Relaxed structures: GaO

In GaO, every Ga atom was replaced by Al or In. Each began in the structure of GaO, and the atoms and the lattice relaxed within its symmetry.

GaO (Imm2), relaxed in PBEsol (Quantum ESPRESSO):
{"group": "Imm2", "cell": {"a": 3.085, "b": 8.123, "c": 4.892}, "sites": [["Ga", "4d", 0, 0.1492, 0.9979], ["O", "4d", 0, 0.2486, 0.3501]]}

GaO (Imm2), relaxed in rVV10 (VASP):
{"group": "Imm2", "cell": {"a": 3.161, "b": 8.19, "c": 4.952}, "sites": [["Ga", "4d", 0, 0.1495, 0.0054], ["O", "4d", 0, 0.2448, 0.6466]]}

GaO (Imm2), relaxed in SG4 (VASP):
{"group": "Imm2", "cell": {"a": 3.077, "b": 8.136, "c": 4.907}, "sites": [["Ga", "4d", 0, 0.3508, 0.9984], ["O", "4d", 0, 0.2513, 0.3496]]}

AlO (Imm2), relaxed in PBEsol (Quantum ESPRESSO):
{"group": "Imm2", "cell": {"a": 2.948, "b": 8.281, "c": 4.789}, "sites": [["Al", "4d", 0, 0.1559, 0.0076], ["O", "4d", 0, 0.2597, 0.3404]]}

AlO (Imm2), relaxed in rVV10 (VASP):
{"group": "Imm2", "cell": {"a": 3.005, "b": 8.303, "c": 4.805}, "sites": [["Al", "4d", 0, 0.3447, 0.0072], ["O", "4d", 0, 0.2387, 0.3408]]}

AlO (Imm2), relaxed in SG4 (VASP):
{"group": "Imm2", "cell": {"a": 2.939, "b": 8.269, "c": 4.809}, "sites": [["Al", "4d", 0, 0.1561, 0.008], ["O", "4d", 0, 0.2592, 0.34]]}

InO (I4/mmm), relaxed in PBEsol (Quantum ESPRESSO):
{"group": "I4/mmm", "cell": {"a": 3.917, "c": 9.48}, "sites": [["In", "4e", 0, 0, 0.1451], ["O", "4d", 0, 0.5, 0.25]]}

InO (started in I4/mmm), relaxed in rVV10 (VASP):
{"group": "Immm", "cell": {"a": 3.979, "b": 3.984, "c": 9.635}, "sites": [["In", "4j", 0, 0.5, 0.355], ["O", "4i", 0, 0, 0.2502]]}

AlO (Imm2), held on the lattice of GaO, relaxed in PBEsol (Quantum ESPRESSO):
{"group": "Imm2", "cell": {"a": 3.085, "b": 8.122, "c": 4.892}, "sites": [["Al", "4d", 0, 0.3403, 0.0057], ["O", "4d", 0, 0.2407, 0.3423]]}

AlO (Imm2), held on the lattice of GaO, relaxed in rVV10 (VASP):
{"group": "Imm2", "cell": {"a": 3.161, "b": 8.191, "c": 4.951}, "sites": [["Al", "4d", 0, 0.1595, 0.006], ["O", "4d", 0, 0.2615, 0.342]]}

AlO (Imm2), held on the lattice of GaO, relaxed in SG4 (VASP):
{"group": "Imm2", "cell": {"a": 3.077, "b": 8.137, "c": 4.907}, "sites": [["Al", "4d", 0, 0.1597, 0.9936], ["O", "4d", 0, 0.2595, 0.6584]]}
